Relaxed structures: W3Si

One point defect at a time was put into W3Si: Si vacancy; W vacancy; H interstitial. The perfect cell has 32 atoms. Its lattice was held, and the atoms relaxed.

W3Si (Pm-3n), relaxed in r2SCAN+D3(BJ)+SOC:
{"group": "Pm-3n", "cell": {"a": 4.895}, "sites": [["Si", "2a", 0, 0, 0], ["W", "6d", 0, 0.25, 0.5]]}

A neutral Si vacancy in W3Si (Pm-3n), 32-atom cell, relaxed in r2SCAN:
{"group": "Im-3", "cell": {"a": 9.827}, "sites": [["Si", "6b", 0, 0, 0.5], ["Si", "8c", 0.25, 0.25, 0.25], ["W", "24g", 0, 0.1245, 0.2461], ["W", "24g", 0, 0.3747, 0.2497]]}

A neutral Si vacancy in W3Si (Pm-3n), 32-atom cell, relaxed in PBEsol:
{"group": "Im-3", "cell": {"a": 9.798}, "sites": [["Si", "6b", 0, 0, 0.5], ["Si", "8c", 0.25, 0.25, 0.25], ["W", "24g", 0, 0.1245, 0.246], ["W", "24g", 0, 0.3746, 0.2497]]}

A neutral Si vacancy in W3Si (Pm-3n), 32-atom cell, relaxed in r2SCAN+D3(BJ)+SOC:
{"group": "Im-3", "cell": {"a": 9.79}, "sites": [["Si", "6b", 0, 0, 0.5], ["Si", "8c", 0.25, 0.25, 0.25], ["W", "24g", 0, 0.1245, 0.2461], ["W", "24g", 0, 0.3747, 0.2498]]}

A neutral W vacancy in W3Si (Pm-3n), 32-atom cell, relaxed in r2SCAN:
{"group": "I-4m2", "cell": {"a": 9.827, "c": 9.827}, "sites": [["Si", "8i", 0, 0.2531, 0.3739], ["Si", "8i", 0, 0.2583, 0.8683], ["W", "2a", 0, 0, 0], ["W", "2b", 0, 0, 0.5], ["W", "2c", 0, 0.5, 0.25], ["W", "4e", 0, 0, 0.2501], ["W", "4f", 0, 0.5, 0.5143], ["W", "16j", 0.1246, 0.2493, 0.1238], ["W", "16j", 0.125, 0.25, 0.6237]]}

A neutral W vacancy in W3Si (Pm-3n), 32-atom cell, relaxed in PBEsol:
{"group": "I-4m2", "cell": {"a": 9.798, "c": 9.798}, "sites": [["Si", "8i", 0, 0.2533, 0.3739], ["Si", "8i", 0, 0.2587, 0.8681], ["W", "2a", 0, 0, 0], ["W", "2b", 0, 0, 0.5], ["W", "2c", 0, 0.5, 0.25], ["W", "4e", 0, 0, 0.2501], ["W", "4f", 0, 0.5, 0.5147], ["W", "16j", 0.1246, 0.2494, 0.1237], ["W", "16j", 0.125, 0.2499, 0.6237]]}

A neutral W vacancy in W3Si (Pm-3n), 32-atom cell, relaxed in r2SCAN+D3(BJ)+SOC:
{"group": "I-4m2", "cell": {"a": 9.79, "c": 9.79}, "sites": [["Si", "8i", 0, 0.2531, 0.3741], ["Si", "8i", 0, 0.2582, 0.8683], ["W", "2a", 0, 0, 0], ["W", "2b", 0, 0, 0.5], ["W", "2c", 0, 0.5, 0.25], ["W", "4e", 0, 0, 0.2501], ["W", "4f", 0, 0.5, 0.5149], ["W", "16j", 0.1246, 0.2494, 0.1238], ["W", "16j", 0.125, 0.2499, 0.6238]]}

A neutral H interstitial in W3Si (Pm-3n), 32-atom cell, relaxed in r2SCAN:
{"group": "R3", "cell": {"a": 13.897, "c": 8.51}, "sites": [["H", "3a", 0, 0, 0.2147], ["Si", "3a", 0, 0, 0.5057], ["Si", "3a", 0, 0, 0.9856], ["Si", "9b", 0.0004, 0.5, 0.4998], ["Si", "9b", 0.1667, 0.3339, 0.3338], ["W", "9b", 0.0005, 0.8711, 0.2514], ["W", "9b", 0.0005, 0.6251, 0.7504], ["W", "9b", 0.0417, 0.3335, 0.5832], ["W", "9b", 0.0418, 0.2089, 0.0831], ["W", "9b", 0.0418, 0.8326, 0.584], ["W", "9b", 0.1262, 0.0002, 0.7486], ["W", "9b", 0.1663, 0.458, 0.0835], ["W", "9b", 0.1667, 0.7083, 0.5828]]}

A neutral H interstitial in W3Si (Pm-3n), 32-atom cell, relaxed in PBEsol:
{"group": "R3", "cell": {"a": 13.857, "c": 8.486}, "sites": [["H", "3a", 0, 0, 0.215], ["Si", "3a", 0, 0, 0.5052], ["Si", "3a", 0, 0, 0.9856], ["Si", "9b", 0.0005, 0.4999, 0.4998], ["Si", "9b", 0.1667, 0.3339, 0.3338], ["W", "9b", 0.0005, 0.8707, 0.2515], ["W", "9b", 0.0005, 0.6252, 0.7504], ["W", "9b", 0.0417, 0.3336, 0.5832], ["W", "9b", 0.0417, 0.2087, 0.0831], ["W", "9b", 0.0418, 0.8326, 0.584], ["W", "9b", 0.1262, 0.0003, 0.7485], ["W", "9b", 0.1663, 0.458, 0.0836], ["W", "9b", "1/6", 0.7083, 0.5828]]}

A neutral H interstitial in W3Si (Pm-3n), 32-atom cell, relaxed in r2SCAN+D3(BJ)+SOC:
{"group": "R3", "cell": {"a": 13.844, "c": 8.478}, "sites": [["H", "3a", 0, 0, 0.2119], ["Si", "3a", 0, 0, 0.5053], ["Si", "3a", 0, 0, 0.9856], ["Si", "9b", 0.0004, 0.4999, 0.5], ["Si", "9b", 0.1667, 0.3339, 0.3339], ["W", "9b", 0.0005, 0.8711, 0.2516], ["W", "9b", 0.0005, 0.6252, 0.7506], ["W", "9b", 0.0417, 0.3336, 0.5833], ["W", "9b", 0.0418, 0.2088, 0.0833], ["W", "9b", 0.0419, 0.8326, 0.5841], ["W", "9b", 0.1261, 0.0003, 0.7486], ["W", "9b", 0.1663, 0.4581, 0.0836], ["W", "9b", 0.1668, 0.7083, 0.5829]]}
